YLu3Sc4In2N10 (C2)

YLu3Sc4In2N10 was modelled from Y2Sc2InN5 (Imm2; itself made from ScN by substitution) by rearranging the Y and In atoms into a pattern of space group C2, then replacing 75% of the Y by Lu in an ordered pattern.

We optimised the atoms and lattice with plane-wave HSE06 in VASP, keeping the symmetry. For comparison we relaxed it with r2SCAN (VASP) and the machine-learned potential MACE-MPA-0.

Computing times, on virtual CPUs of a shared Intel Xeon server
Method | k-points | One run
HSE06 (VASP) | 2×2×2 | 20 min on 16 CPUs
r2SCAN (VASP) | 4×4×4 | 3.5 min on 16 CPUs
MACE-MPA-0 | n/a | under 1 s on 1 CPU
One run is the wall time to compute the 20-atom cell from scratch, at fixed geometry with those k-points, plus any analysis of its bands, orbitals and charges, which differs between methods. Semilocal runs correct the energies, forces and stresses of HSE06 (VASP) for a coarse k-mesh, and a single run's time leaves them out.

The HSE06 k-mesh is coarse, which can put its gap about 0.1 eV off.

data_YLu3Sc4In2N10
_symmetry_space_group_name_H-M 'C2'
_symmetry_Int_Tables_number 5
_cell_length_a 5.667
_cell_length_b 16.523
_cell_length_c 5.695
_cell_angle_alpha 90
_cell_angle_beta 109.4
_cell_angle_gamma 90
loop_
_atom_site_label
_atom_site_fract_x
_atom_site_fract_y
_atom_site_fract_z
N1 0.2502 0.4942 0.2505
N2 0.2482 0.9033 0.248
N3 0.2505 0.3043 0.2496
N4 0.2508 0.6982 0.2467
N5 0.2515 0.0922 0.2517
Sc1 0 0.9967 0
Sc2 0 0.4952 0.5
Sc3 0 0.901 0.5
Sc4 0 0.3991 0
Y1 0 0.6995 0.5
In1 0 0.1975 0
Lu1 0 0.5949 0
Lu2 0 0.0962 0.5
Lu3 0 0.8016 0
In2 0 0.3024 0.5

Property | Method and value
Band gap (eV) | HSE06 gives 1.86, r2SCAN gives 1.18
Formation energy (eV/atom) | HSE06 gives −1.543, r2SCAN gives −1.679, MACE-MPA-0 gives −1.484
Volume per atom (Å³) | HSE06 gives 12.58, r2SCAN gives 12.65, MACE-MPA-0 gives 12.59
Bulk modulus (GPa) | MACE-MPA-0 gives 183

In HSE06 the gap is indirect; the valence edge is mainly N p; the conduction edge is mainly Sc d and Lu d. PBEsol in the program VASP disagrees on the band gap, giving 0.69 eV.

At 0 K, MACE-MPA-0 finds no imaginary vibration at the zone centre.